Relaxed structures: BaMg2Bi2

In BaMg2Bi2, every Bi atom was replaced by P, As or Sb. Each began in the structure of BaMg2Bi2, and the atoms and the lattice relaxed within its symmetry.

BaMg2Bi2 (I4/mmm), relaxed in PBEsol (our DFT code):
{"group": "I4/mmm", "cell": {"a": 4.625, "c": 14.712}, "sites": [["Ba", "2a", 0, 0, 0], ["Bi", "4e", 0, 0, 0.3756], ["Mg", "4d", 0, 0.5, 0.25]]}

BaMg2Bi2 (I4/mmm), relaxed in MS2 (VASP):
{"group": "I4/mmm", "cell": {"a": 4.653, "c": 14.748}, "sites": [["Ba", "2a", 0, 0, 0], ["Bi", "4e", 0, 0, 0.3754], ["Mg", "4d", 0, 0.5, 0.25]]}

BaMg2P2 (I4/mmm), relaxed in r2SCAN (our DFT code):
{"group": "I4/mmm", "cell": {"a": 4.238, "c": 13.43}, "sites": [["Ba", "2a", 0, 0, 0], ["Mg", "4d", 0, 0.5, 0.25], ["P", "4e", 0, 0, 0.3596]]}

BaMg2P2 (I4/mmm), relaxed in MS2 (VASP):
{"group": "I4/mmm", "cell": {"a": 4.216, "c": 13.365}, "sites": [["Ba", "2a", 0, 0, 0], ["Mg", "4d", 0, 0.5, 0.25], ["P", "4e", 0, 0, 0.3602]]}

BaMg2As2 (I4/mmm), relaxed in r2SCAN (our DFT code):
{"group": "I4/mmm", "cell": {"a": 4.334, "c": 13.783}, "sites": [["As", "4e", 0, 0, 0.3628], ["Ba", "2a", 0, 0, 0], ["Mg", "4d", 0, 0.5, 0.25]]}

BaMg2As2 (I4/mmm), relaxed in PBEsol (our DFT code):
{"group": "I4/mmm", "cell": {"a": 4.307, "c": 13.496}, "sites": [["As", "4e", 0, 0, 0.3671], ["Ba", "2a", 0, 0, 0], ["Mg", "4d", 0, 0.5, 0.25]]}

BaMg2As2 (I4/mmm), relaxed in MS2 (VASP):
{"group": "I4/mmm", "cell": {"a": 4.317, "c": 13.699}, "sites": [["As", "4e", 0, 0, 0.3641], ["Ba", "2a", 0, 0, 0], ["Mg", "4d", 0, 0.5, 0.25]]}

BaMg2Sb2 (I4/mmm), relaxed in MS2 (VASP):
{"group": "I4/mmm", "cell": {"a": 4.557, "c": 14.625}, "sites": [["Ba", "2a", 0, 0, 0], ["Mg", "4d", 0, 0.5, 0.25], ["Sb", "4e", 0, 0, 0.3701]]}

BaMg2Sb2 (I4/mmm), held on the lattice of BaMg2Bi2, relaxed in r2SCAN (our DFT code):
{"group": "I4/mmm", "cell": {"a": 4.655, "c": 15.056}, "sites": [["Ba", "2a", 0, 0, 0], ["Mg", "4d", 0, 0.5, 0.25], ["Sb", "4e", 0, 0, 0.3655]]}

BaMg2Sb2 (I4/mmm), held on the lattice of BaMg2Bi2, relaxed in PBEsol (our DFT code):
{"group": "I4/mmm", "cell": {"a": 4.625, "c": 14.712}, "sites": [["Ba", "2a", 0, 0, 0], ["Mg", "4d", 0, 0.5, 0.25], ["Sb", "4e", 0, 0, 0.3697]]}

BaMg2Sb2 (I4/mmm), held on the lattice of BaMg2Bi2, relaxed in MS2 (VASP):
{"group": "I4/mmm", "cell": {"a": 4.653, "c": 14.742}, "sites": [["Ba", "2a", 0, 0, 0], ["Mg", "4d", 0, 0.5, 0.25], ["Sb", "4e", 0, 0, 0.368]]}
